Relaxed structures: PbSnSe2

One point defect at a time was put into PbSnSe2: Se interstitial; Li interstitial. The perfect cell has 28 atoms. Its lattice was held, and the atoms relaxed.

A neutral Se interstitial in PbSnSe2 (R-3m), 28-atom cell, relaxed in LDA (VASP):
29
Lattice="-4.223 -4.8763 -6.9028 6.3345 -1.2191 -6.9028 2.1115 -6.0954 6.9028" pbc="T T T"
Se 3.09 -9.497 -8.806
Se 1.928 -5.972 -8.598
Pb 4.044 -4.889 -6.835
Pb -0.137 -4.809 -6.757
Pb 1.626 -8.554 -6.554
Se 2.362 -11.083 -5.265
Se 6.324 -3.519 -5.286
Se 3.808 -7.311 -5.232
Se 2.036 -3.577 -5.079
Se -0.301 -7.076 -4.983
Se -2.227 -3.501 -4.98
Sn 6.001 -6.317 -3.575
Sn 0.37 -10.032 -3.503
Sn 4.207 -2.561 -3.458
Sn -2.389 -5.995 -3.386
Sn 4.095 -9.78 -3.3
Sn 1.863 -6.116 -3.313
Sn -0.061 -2.478 -3.311
Se 4.125 -4.915 -1.936
Se 6.258 -8.455 -1.786
Se 2.249 -1.253 -1.823
Se -0.887 -8.462 -1.677
Se -0.102 -4.754 -1.692
Se 2.059 -8.328 -1.551
Pb 4.215 -7.306 0.138
Pb 2.042 -3.666 0.086
Pb 0.077 -7.042 0.517
Se 2.352 -5.87 2.002
Pb 2.206 -6.087 6.755

A neutral Li interstitial in PbSnSe2 (R-3m), 28-atom cell, relaxed in LDA (VASP):
{"group": "R3", "cell": {"a": 11.173, "c": 20.709}, "sites": [["Li", "3a", 0, 0, 0.7051], ["Pb", "3a", 0, 0, 0.565], ["Pb", "9b", 0.0468, 0.8091, 0.2456], ["Pb", "9b", 0.1466, 0.4264, 0.5736], ["Se", "3a", 0, 0, 0.3291], ["Se", "3a", 0, 0, 0.8247], ["Se", "9b", 0.043, 0.8056, 0.4882], ["Se", "9b", 0.0521, 0.8157, 0.9949], ["Se", "9b", 0.1421, 0.4304, 0.8244], ["Se", "9b", 0.147, 0.433, 0.3271], ["Sn", "3a", 0, 0, 0.0774], ["Sn", "9b", 0.0574, 0.7924, 0.7451], ["Sn", "9b", 0.1338, 0.4279, 0.0739]]}
